Crystal record: MoCo2Al (P4/mmm)

The starting structure is that of TiCo2Al (P4/mmm), with Ti replaced by Mo.

Method
VASP relaxed the cell in PBE, with PBE PAW potentials (Al, Co, Mo_sv), a 450 eV cutoff, Gaussian smearing of 0.1 eV. A copy was also relaxed with the machine-learned potential SevenNet-0.

Computing times, on virtual CPUs of a shared server
Method | k-points | One run
PBE (VASP) | 15×15×6 | 43 s on 1 CPU
r2SCAN (VASP) | 15×15×6 | 3.3 min on 1 CPU
SevenNet-0 | n/a | under 1 s on 1 CPU
One run is the wall time to compute the 4-atom cell from scratch, at fixed geometry with those k-points, plus any analysis of its bands, orbitals and charges, which differs between methods.

The properties listed below are for a state with no moment on Co. The plasma energy is the unscreened one, from the bands' slopes on the Fermi surface, which was sampled on a fine grid of its own, and not on the k-mesh. It is not the plasmon's energy, which is shifted by transitions between bands. Among metals that have been measured, Drude fits to optical data mostly come within 10% of such values for simple and noble metals. They are up to about 40% lower for transition metals and their compounds, and lower still for strongly correlated ones. The mean over directions is a root mean square. The product ρλ of resistivity and mean free path follows from the Fermi surface alone, which was sampled on a fine grid of its own, and not on the k-mesh. It assumes one mean free path λ for all electrons, and gives neither ρ nor λ by itself. The smaller it is, the less resistivity a thin film's or wire's surfaces add. As a guide to real films it is rough: among metals that have been measured, fits to resistivity against thickness match it for some, and are larger for most, at times tenfold. The mean over directions is a harmonic one.

Structure
Tetragonal, P4/mmm (No. 123), with a = 2.719 Å, c = 6.623 Å
Al 1a (0, 0, 0)
Co 2h (1/2, 1/2, 0.231)
Mo 1b (0, 0, 1/2)

Properties
Formation energy (eV/atom): PBE gives −0.297, SevenNet-0 gives −0.220
Volume per atom (Å³): PBE gives 12.24, SevenNet-0 gives 12.29
Drude plasma energy (mean over directions), in eV: PBE gives 4.54
Resistivity times mean free path, ρλ (mean over directions), in 10⁻¹⁶ Ω m²: PBE gives 13.16

It has no band gap in PBE, and the states at the Fermi level are mainly Co d and Mo d. The force field EAM disagrees on the volume per atom, giving 13.62 Å³.

Stability
At 0 K, PBE finds no imaginary vibration at the zone centre, though SevenNet-0 finds it unstable, with imaginary vibration in a supercell of 64 atoms (down to 76i cm⁻¹).